Trigonal NbW3O8 from first principles

This crystal was modelled from NbS2 (R3m) by replacing S by O, then replacing 75% of the Nb by W in an ordered pattern.

Method
Our DFT code relaxed the cell in r2SCAN+D3(BJ), with our DFT code's soft PAW datasets, plane waves to 500 eV, Gaussian smearing of 0.1 eV. A copy was also relaxed with rVV10 (our DFT code).

Computing times, on virtual CPUs of a shared AMD EPYC server
Method | k-points | One run
r2SCAN+D3(BJ) (our DFT code) | 7×7×7 | 74 s on 1 CPU
rVV10 (our DFT code) | 7×7×7 | 40 s on 1 CPU
HSE06+D3(BJ) (VASP) | 6×6×6 | not given
One run is the wall time to compute the 12-atom cell from scratch, at fixed geometry with those k-points, plus any analysis of its bands, orbitals and charges, which differs between methods. HSE06+D3(BJ) (VASP) takes its exact exchange from every second k-point along each axis.

The density of states is a broadened average over interpolated bands, and can be 20% or more from the value at the Fermi level itself.

Structure
{"space_group": "R3m (No. 160, hexagonal axes)", "abc_angstrom": [5.706, 5.706, 14.796], "angles": [90, 90, 120], "sites": [["O", "9b", 0.0082, 0.5041, 0.2521], ["O", "3a", 0, 0, 0.2525], ["O", "9b", 0.3415, 0.1708, 0.0814], ["O", "3a", 0, 0, 0.4141], ["W", "9b", 0.5009, 0.0019, 0], ["Nb", "3a", 0, 0, 0]]}

Stability
At 0 K, r2SCAN+D3(BJ) finds no imaginary vibration at the zone centre.

Properties
Property | Method and value
Formation energy (eV/atom) | r2SCAN+D3(BJ) gives −2.163, rVV10 gives −2.129
Volume per atom (Å³) | r2SCAN+D3(BJ) gives 11.59, rVV10 gives 11.91
Bulk modulus (GPa) | rVV10 gives 108
Density of states within 0.4 eV of E_F (states/eV per atom) | r2SCAN+D3(BJ) gives 0.12, rVV10 gives 0.14
Shear modulus (GPa) | rVV10 gives 61

It has no band gap in r2SCAN+D3(BJ), and the states at the Fermi level are mainly W d and O p. It has none in HSE06+D3(BJ) either.